Computed properties of InAg3O2 (Cmme)

InAg3O2 was modelled from InCu3O2 (Cmme; itself made from Cu2O by substitution) by replacing Cu by Ag.

How was it computed?
VASP relaxed the cell in PBEsol, with PBE PAW potentials (O, Ag, In_d), a 520 eV cutoff, Gaussian smearing of 0.1 eV.

Computing times, on virtual CPUs of a shared server
Method | k-points | One run
PBEsol (VASP) | 7×7×3 | 3.3 min on 2 CPUs
One run is the wall time to compute the 12-atom cell from scratch, at fixed geometry with those k-points, plus any analysis of its bands, orbitals and charges, which differs between methods.

The cell's proportions changed by 45% as it relaxed. A machine-learned potential finds that this structure, once disturbed, distorts and gains at least 32 meV per atom. The density of states is a broadened average over interpolated bands, and can be 20% or more from the value at the Fermi level itself.

What does the calculation predict?
Formation energy (eV/atom): PBEsol gives −0.183
Volume per atom (Å³): PBEsol gives 17.97
Density of states within 0.4 eV of E_F (states/eV per atom): PBEsol gives 0.13

It has no band gap in PBEsol. Local-orbital PBE in the program SIESTA disagrees on the volume per atom, giving 19.34 Å³. The machine-learned potential SevenNet-0 has no result, as it relaxes the crystal to another structure.

Where are the atoms?
data_InAg3O2
_symmetry_space_group_name_H-M 'Cmme'
_symmetry_Int_Tables_number 67
_cell_length_a 6.138
_cell_length_b 7.997
_cell_length_c 8.786
_cell_angle_alpha 90
_cell_angle_beta 90
_cell_angle_gamma 90
loop_
_atom_site_label
_atom_site_fract_x
_atom_site_fract_y
_atom_site_fract_z
O1 0 0.75 0.1215
O2 0 0.25 0.4301
Ag1 0.2471 0.25 0.2727
Ag2 0 0 0.5
In1 0 0 0